Relaxed structures: GeO

In a sheet of GeO, one O atom in 16 was replaced by F, P or S. All runs used one cell of 32 atoms, in which the atoms and the in-plane lattice relaxed.

A sheet of GeO, relaxed in r2SCAN:
32
Lattice="8.6675 5.9187 0 -8.6675 5.9187 0 0 0 15.1211" pbc="T T F"
Ge -2.043 1.48 6.42
Ge -6.377 4.439 6.42
Ge -2.043 4.439 6.42
Ge 2.291 4.439 6.42
Ge -6.377 7.398 6.42
Ge -2.043 7.398 6.42
Ge 2.291 7.398 6.42
Ge -2.043 10.358 6.42
O -3.064 2.959 7.135
O 1.27 2.959 7.135
O -7.398 5.919 7.135
O -3.064 5.919 7.135
O 1.27 5.919 7.135
O 5.604 5.919 7.135
O -3.064 8.878 7.135
O 1.27 8.878 7.135
O -0.897 1.48 7.986
O -5.231 4.439 7.986
O -0.897 4.439 7.986
O 3.437 4.439 7.986
O -5.231 7.398 7.986
O -0.897 7.398 7.986
O 3.437 7.398 7.986
O -0.897 10.358 7.986
Ge -4.21 2.959 8.701
Ge 0.124 2.959 8.701
Ge -8.544 5.919 8.701
Ge -4.21 5.919 8.701
Ge 0.124 5.919 8.701
Ge 4.458 5.919 8.701
Ge -4.21 8.878 8.701
Ge 0.124 8.878 8.701

A sheet of GeO, relaxed in r2SCAN+rVV10:
32
Lattice="8.3839 5.9132 0 -8.3839 5.9132 0 0 0 15.1211" pbc="T T F"
Ge -1.948 1.478 6.406
Ge -6.14 4.435 6.406
Ge -1.948 4.435 6.406
Ge 2.244 4.435 6.406
Ge -6.14 7.391 6.406
Ge -1.948 7.391 6.406
Ge 2.244 7.391 6.406
Ge -1.948 10.348 6.406
O -2.992 2.957 7.084
O 1.2 2.957 7.084
O -7.184 5.913 7.084
O -2.992 5.913 7.084
O 1.2 5.913 7.084
O 5.392 5.913 7.084
O -2.992 8.87 7.084
O 1.2 8.87 7.084
O -0.896 1.478 8.037
O -5.088 4.435 8.037
O -0.896 4.435 8.037
O 3.296 4.435 8.037
O -5.088 7.391 8.037
O -0.896 7.391 8.037
O 3.296 7.391 8.037
O -0.896 10.348 8.037
Ge -4.044 2.957 8.716
Ge 0.148 2.957 8.716
Ge -8.236 5.913 8.716
Ge -4.044 5.913 8.716
Ge 0.148 5.913 8.716
Ge 4.34 5.913 8.716
Ge -4.044 8.87 8.716
Ge 0.148 8.87 8.716

A sheet of GeO, relaxed in HISS:
32
Lattice="8.8932 5.8904 0 -8.8932 5.8904 0 0 0 15.1211" pbc="T T F"
Ge -2.142 1.473 6.449
Ge -6.588 4.418 6.449
Ge -2.142 4.418 6.449
Ge 2.305 4.418 6.449
Ge -6.588 7.363 6.449
Ge -2.142 7.363 6.449
Ge 2.305 7.363 6.449
Ge -2.142 10.308 6.449
O -3.098 2.945 7.226
O 1.349 2.945 7.226
O -7.545 5.89 7.226
O -3.098 5.89 7.226
O 1.349 5.89 7.226
O 5.795 5.89 7.226
O -3.098 8.836 7.226
O 1.349 8.836 7.226
O -0.875 1.473 7.895
O -5.321 4.418 7.895
O -0.875 4.418 7.895
O 3.572 4.418 7.895
O -5.321 7.363 7.895
O -0.875 7.363 7.895
O 3.572 7.363 7.895
O -0.875 10.308 7.895
Ge -4.365 2.945 8.672
Ge 0.082 2.945 8.672
Ge -8.812 5.89 8.672
Ge -4.365 5.89 8.672
Ge 0.082 5.89 8.672
Ge 4.528 5.89 8.672
Ge -4.365 8.836 8.672
Ge 0.082 8.836 8.672

P substituting for O in a sheet of GeO, 1 in 16, relaxed in r2SCAN:
32
Lattice="8.7827 5.9592 0 -8.7827 5.9592 0 0 0 15.1211" pbc="T T F"
P -7.77 5.959 5.98
Ge 2.499 1.792 6.236
Ge 2.499 10.127 6.236
Ge 2.372 4.54 6.442
Ge 2.372 7.379 6.442
Ge -2.145 1.509 6.548
Ge -2.145 10.409 6.548
Ge -2.128 4.477 6.608
Ge -2.128 7.442 6.608
O 1.287 3.079 7.019
O 1.287 8.839 7.019
O 1.289 5.959 7.185
O -3.082 2.99 7.401
O -3.116 5.959 7.397
O 5.712 5.959 7.35
O -3.082 8.929 7.401
O -5.371 4.45 7.909
O -5.371 7.468 7.909
O -0.839 1.51 7.981
O 3.483 4.477 8.02
O 3.483 7.442 8.02
O -0.839 10.409 7.981
O -0.862 4.473 8.06
O -0.862 7.445 8.06
Ge -8.425 5.959 8.349
Ge 0.212 2.973 8.657
Ge -4.496 5.959 8.735
Ge 0.212 8.945 8.657
Ge -4.389 3.002 8.801
Ge 0.165 5.959 8.764
Ge 4.465 5.959 8.811
Ge -4.389 8.917 8.801

P substituting for O in a sheet of GeO, 1 in 16, relaxed in PBEsol:
32
Lattice="8.7446 5.961 0 -8.7446 5.961 0 0 0 15.1211" pbc="T T F"
P -8.053 5.961 5.884
Ge 2.26 1.804 5.97
Ge 2.26 10.118 5.97
Ge 2.204 4.547 6.225
Ge 2.204 7.375 6.225
Ge -1.934 1.541 6.778
Ge -1.934 10.381 6.778
O 1.149 3.094 6.914
Ge -2.014 4.503 6.901
Ge -2.014 7.419 6.901
O 1.149 8.828 6.914
O 1.165 5.961 7.055
O 5.83 5.961 7.446
O -5.365 4.453 7.512
O -5.365 7.469 7.512
O -2.977 2.984 7.635
O -2.977 8.938 7.635
O 3.454 4.488 7.695
O -3.034 5.961 7.722
O 3.454 7.434 7.695
O -0.708 1.504 8.29
Ge -8.181 5.961 8.333
O -0.708 10.418 8.29
O -0.749 4.471 8.379
O -0.749 7.451 8.379
Ge -4.763 5.961 8.584
Ge 4.317 5.961 8.647
Ge 4.155 2.941 8.655
Ge 4.155 8.981 8.655
Ge 0.444 2.979 8.752
Ge 0.444 8.943 8.752
Ge 0.4 5.961 8.855

P substituting for O in a sheet of GeO, 1 in 16, relaxed in r2SCAN+rVV10:
32
Lattice="8.5321 5.9525 0 -8.5321 5.9525 0 0 0 15.1211" pbc="T T F"
P -7.585 5.953 5.989
Ge 2.44 1.786 6.249
Ge 2.44 10.12 6.249
Ge 2.316 4.533 6.438
Ge 2.316 7.372 6.438
Ge -2.042 1.512 6.51
Ge -2.042 10.393 6.51
Ge -2.022 4.472 6.576
Ge -2.022 7.433 6.576
O 1.217 3.08 7.004
O 1.217 8.825 7.004
O 1.221 5.953 7.154
O -3.016 2.991 7.318
O -3.055 5.953 7.3
O 5.53 5.953 7.257
O -3.016 8.914 7.318
O -0.844 1.509 8.038
O -5.248 4.442 7.959
O -5.248 7.463 7.959
O -0.844 10.397 8.038
O -0.869 4.471 8.121
O 3.366 4.474 8.057
O -0.869 7.434 8.121
O 3.366 7.431 8.057
Ge -8.169 5.953 8.384
Ge 0.22 2.97 8.69
Ge -4.332 5.953 8.738
Ge 0.22 8.935 8.69
Ge -4.227 2.996 8.803
Ge 0.181 5.953 8.79
Ge 4.384 5.953 8.801
Ge -4.227 8.909 8.803

P substituting for O in a sheet of GeO, 1 in 16, relaxed in HSE06:
32
Lattice="9.0211 5.9604 0 -9.0211 5.9604 0 0 0 15.1211" pbc="T T F"
P -8.004 5.96 5.976
Ge 2.51 1.797 6.218
Ge 2.51 10.124 6.218
Ge 2.381 4.54 6.446
Ge 2.381 7.38 6.446
Ge -2.193 1.506 6.595
Ge -2.197 4.48 6.648
Ge -2.197 7.441 6.648
Ge -2.193 10.415 6.595
O 1.34 3.071 7.084
O 1.34 8.85 7.084
O 1.345 5.96 7.255
O 5.91 5.96 7.412
O -3.129 2.986 7.457
O -3.16 5.96 7.473
O -3.129 8.935 7.457
O -5.474 4.457 7.808
O -5.474 7.464 7.808
O 3.615 4.478 7.925
O 3.615 7.443 7.925
O -0.839 1.509 7.984
O -0.864 4.473 8.037
O -0.864 7.448 8.037
O -0.839 10.411 7.984
Ge -8.663 5.96 8.34
Ge 0.196 2.977 8.672
Ge -4.646 5.96 8.69
Ge 0.196 8.944 8.672
Ge -4.539 3.004 8.752
Ge 0.139 5.96 8.771
Ge 4.552 5.96 8.769
Ge -4.539 8.917 8.752

S substituting for O in a sheet of GeO, 1 in 16, relaxed in r2SCAN:
32
Lattice="8.6973 5.9909 0 -8.6973 5.9909 0 0 0 15.1211" pbc="T T F"
Ge -6.097 4.237 6.206
Ge -6.097 7.744 6.206
S -7.666 5.991 6.252
Ge 2.371 4.563 6.372
Ge 2.371 7.419 6.372
Ge -2.157 1.517 6.58
Ge -2.139 4.495 6.582
Ge -2.139 7.487 6.582
Ge -2.157 10.465 6.58
O 1.322 3.058 6.922
O 1.322 8.924 6.922
O 1.282 5.991 7.079
O -3.09 3.012 7.407
O -3.081 5.991 7.395
O 5.634 5.991 7.393
O -3.09 8.97 7.407
O -0.859 1.534 8.026
O -5.347 4.492 7.972
O -0.821 4.487 7.994
O 3.407 4.501 8.026
O -5.347 7.49 7.972
O -0.821 7.495 7.994
O 3.407 7.481 8.026
O -0.859 10.447 8.026
Ge -8.469 5.991 8.516
Ge 0.281 3.005 8.585
Ge 0.281 8.977 8.585
Ge 0.197 5.991 8.681
Ge 4.312 2.982 8.828
Ge -4.423 5.991 8.788
Ge 4.353 5.991 8.836
Ge 4.312 8.999 8.828

S substituting for O in a sheet of GeO, 1 in 16, relaxed in PBEsol:
32
Lattice="8.7686 5.9752 0 -8.7686 5.9752 0 0 0 15.1211" pbc="T T F"
Ge -6.17 4.235 6.162
S -7.772 5.975 6.197
Ge -6.17 7.715 6.162
Ge 2.396 4.548 6.319
Ge 2.396 7.402 6.319
Ge -2.138 1.513 6.638
Ge -2.156 4.485 6.631
Ge -2.156 7.465 6.631
Ge -2.138 10.438 6.638
O 1.311 3.051 6.857
O 1.311 8.899 6.857
O 1.274 5.975 6.993
O 5.695 5.975 7.442
O -3.11 3.001 7.463
O -3.107 5.975 7.463
O -3.11 8.95 7.463
O -5.431 4.482 7.944
O -5.431 7.468 7.944
O -0.806 4.475 8.026
O 3.404 4.491 7.998
O -0.806 7.475 8.026
O 3.404 7.459 7.998
O -0.831 1.528 8.084
O -0.831 10.422 8.084
Ge -8.46 5.975 8.501
Ge 0.344 3.004 8.575
Ge 0.344 8.947 8.575
Ge 0.263 5.975 8.657
Ge 4.297 2.973 8.829
Ge -4.513 5.975 8.797
Ge 4.35 5.975 8.835
Ge 4.297 8.978 8.829

S substituting for O in a sheet of GeO, 1 in 16, relaxed in r2SCAN+rVV10:
32
Lattice="8.4811 5.9817 0 -8.4811 5.9817 0 0 0 15.1211" pbc="T T F"
Ge -5.924 4.237 6.218
Ge -5.924 7.726 6.218
S -7.499 5.982 6.254
Ge 2.336 4.554 6.377
Ge 2.336 7.41 6.377
Ge -2.084 1.518 6.544
Ge -2.084 10.446 6.544
Ge -2.058 4.488 6.551
Ge -2.058 7.475 6.551
O 1.273 3.055 6.909
O 1.273 8.909 6.909
O 1.232 5.982 7.05
O -3.038 3.011 7.344
O -3.029 5.982 7.323
O 5.47 5.982 7.324
O -3.038 8.952 7.344
O -5.24 4.486 8.012
O -0.821 4.481 8.034
O -5.24 7.477 8.012
O -0.821 7.482 8.034
O -0.86 1.534 8.053
O 3.301 4.495 8.074
O 3.301 7.469 8.074
O -0.86 10.429 8.053
Ge -8.251 5.982 8.535
Ge 0.286 2.998 8.605
Ge 0.286 8.966 8.605
Ge 0.213 5.982 8.697
Ge -4.249 3.006 8.838
Ge -4.287 5.982 8.793
Ge 4.279 5.982 8.843
Ge -4.249 8.957 8.838

S substituting for O in a sheet of GeO, 1 in 16, relaxed in HSE06:
32
Lattice="8.9544 5.9944 0 -8.9544 5.9944 0 0 0 15.1211" pbc="T T F"
Ge 2.632 1.763 6.199
Ge 2.632 10.225 6.199
S -7.876 5.994 6.284
Ge 2.39 4.571 6.387
Ge 2.39 7.418 6.387
Ge -2.227 1.513 6.613
Ge -2.225 4.498 6.609
Ge -2.225 7.491 6.609
Ge -2.227 10.475 6.613
O 1.379 3.056 6.978
O 1.379 8.932 6.978
O 1.344 5.994 7.166
O -3.145 3.01 7.457
O -3.137 5.994 7.459
O 5.837 5.994 7.45
O -3.145 8.979 7.457
O -5.454 4.493 7.904
O -0.831 4.488 7.945
O 3.553 4.502 7.95
O -5.454 7.495 7.904
O -0.831 7.501 7.945
O 3.553 7.487 7.95
O -0.868 1.532 7.999
O -0.868 10.457 7.999
Ge -8.753 5.994 8.517
Ge 0.253 3.01 8.578
Ge 0.253 8.979 8.578
Ge 0.151 5.994 8.683
Ge 4.425 2.987 8.791
Ge -4.567 5.994 8.76
Ge 4.459 5.994 8.799
Ge 4.425 9.002 8.791

S substituting for O in a sheet of GeO, 1 in 16, relaxed in HISS:
32
Lattice="8.8023 5.9624 0 -8.8023 5.9624 0 0 0 15.1211" pbc="T T F"
Ge -6.202 4.218 6.206
Ge -6.202 7.707 6.206
S -7.74 5.962 6.302
Ge 2.358 4.545 6.377
Ge 2.358 7.38 6.377
Ge -2.197 1.506 6.618
Ge -2.195 4.475 6.614
Ge -2.195 7.45 6.614
Ge -2.197 10.418 6.618
O 1.361 3.039 6.965
O 1.361 8.886 6.965
O 1.322 5.962 7.143
O -3.096 2.994 7.464
O -3.089 5.962 7.466
O 5.735 5.962 7.455
O -3.096 8.931 7.464
O -5.368 4.47 7.913
O -0.812 4.464 7.942
O -5.368 7.455 7.913
O -0.812 7.461 7.942
O -0.849 1.526 7.995
O 3.485 4.478 7.95
O 3.485 7.447 7.95
O -0.849 10.399 7.995
Ge -8.601 5.962 8.522
Ge 0.261 2.994 8.566
Ge 0.261 8.931 8.566
Ge 0.162 5.962 8.668
Ge 4.34 2.974 8.797
Ge -4.499 5.962 8.769
Ge 4.373 5.962 8.8
Ge 4.34 8.951 8.797
